Relaxed structures: Be2Ru

One point defect at a time was put into Be2Ru: Be vacancy (site 1 of 2); Ru-on-Be antisite (site 1 of 2); Be vacancy (site 2 of 2). The perfect cell has 36 atoms. Its lattice was held, and the atoms relaxed.

A neutral Be vacancy (site 1 of 2) in Be2Ru (P63/mmc), 36-atom cell, relaxed in r2SCAN:
{"group": "P-31m", "cell": {"a": 7.486, "c": 7.018}, "sites": [["Be", "1b", 0, 0, 0.5], ["Be", "2c", "1/3", "2/3", 0], ["Be", "2d", "1/3", "2/3", 0.5], ["Be", "6k", 0, 0.1679, 0.2432], ["Be", "12l", 0.1641, 0.4968, 0.2505], ["Ru", "6k", 0, 0.3326, 0.5632], ["Ru", "6k", 0, 0.3338, 0.9405]]}

A neutral Be vacancy (site 1 of 2) in Be2Ru (P63/mmc), 36-atom cell, relaxed in PBEsol:
{"group": "P-31m", "cell": {"a": 7.458, "c": 6.988}, "sites": [["Be", "1b", 0, 0, 0.5], ["Be", "2c", "1/3", "2/3", 0], ["Be", "2d", "1/3", "2/3", 0.5], ["Be", "6k", 0, 0.1676, 0.2422], ["Be", "12l", 0.1642, 0.4967, 0.2505], ["Ru", "6k", 0, 0.3325, 0.563], ["Ru", "6k", 0, 0.3339, 0.9404]]}

A neutral Ru-on-Be antisite (site 1 of 2) in Be2Ru (P63/mmc), 36-atom cell, relaxed in r2SCAN:
{"group": "P-31m", "cell": {"a": 7.486, "c": 7.018}, "sites": [["Be", "1b", 0, 0, 0.5], ["Be", "2c", "1/3", "2/3", 0], ["Be", "2d", "1/3", "2/3", 0.5], ["Be", "6k", 0, 0.1733, 0.2584], ["Be", "12l", 0.1648, 0.4986, 0.2513], ["Ru", "1a", 0, 0, 0], ["Ru", "6k", 0, 0.3335, 0.5615], ["Ru", "6k", 0, 0.3392, 0.9344]]}

A neutral Ru-on-Be antisite (site 1 of 2) in Be2Ru (P63/mmc), 36-atom cell, relaxed in PBEsol:
{"group": "P-31m", "cell": {"a": 7.458, "c": 6.988}, "sites": [["Be", "1b", 0, 0, 0.5], ["Be", "2c", "1/3", "2/3", 0], ["Be", "2d", "1/3", "2/3", 0.5], ["Be", "6k", 0, 0.1735, 0.2585], ["Be", "12l", 0.1648, 0.4987, 0.2513], ["Ru", "1a", 0, 0, 0], ["Ru", "6k", 0, 0.3335, 0.5613], ["Ru", "6k", 0, 0.3391, 0.9345]]}

A neutral Be vacancy (site 2 of 2) in Be2Ru (P63/mmc), 36-atom cell, relaxed in r2SCAN:
{"group": "Amm2", "cell": {"a": 7.018, "b": 12.966, "c": 7.486}, "sites": [["Be", "2a", 0, 0, 0.8354], ["Be", "4c", 0.2538, 0, 0.6626], ["Be", "4d", 0, 0.0821, 0.0812], ["Be", "4d", 0, 0.0849, 0.5839], ["Be", "4d", 0, 0.1684, 0.3348], ["Be", "4d", 0, 0.2495, 0.5817], ["Be", "4e", 0.5, 0.0819, 0.26], ["Be", "4e", 0.5, 0.0844, 0.7511], ["Be", "4e", 0.5, 0.1658, 0.9973], ["Be", "4e", 0.5, 0.2485, 0.7505], ["Be", "8f", 0.2507, 0.1659, 0.1665], ["Ru", "4c", 0.1856, 0, 0.3373], ["Ru", "4c", 0.3133, 0, 0.0031], ["Ru", "8f", 0.1905, 0.1666, 0.8313], ["Ru", "8f", 0.314, 0.1661, 0.4972]]}

A neutral Be vacancy (site 2 of 2) in Be2Ru (P63/mmc), 36-atom cell, relaxed in PBEsol:
{"group": "Amm2", "cell": {"a": 6.988, "b": 12.918, "c": 7.458}, "sites": [["Be", "2b", 0.5, 0, 0.5017], ["Be", "4c", 0.2456, 0, 0.3281], ["Be", "4d", 0, 0.0817, 0.9283], ["Be", "4d", 0, 0.0845, 0.417], ["Be", "4d", 0, 0.1657, 0.6641], ["Be", "4d", 0, 0.2485, 0.4173], ["Be", "4e", 0.5, 0.0821, 0.7479], ["Be", "4e", 0.5, 0.0848, 0.2502], ["Be", "4e", 0.5, 0.1682, 0.0015], ["Be", "4e", 0.5, 0.2495, 0.2484], ["Be", "8f", 0.2492, 0.1658, 0.8334], ["Ru", "4c", 0.1866, 0, 0.6694], ["Ru", "4c", 0.3142, 0, 0.0035], ["Ru", "8f", 0.1865, 0.1663, 0.1642], ["Ru", "8f", 0.3095, 0.1665, 0.4981]]}
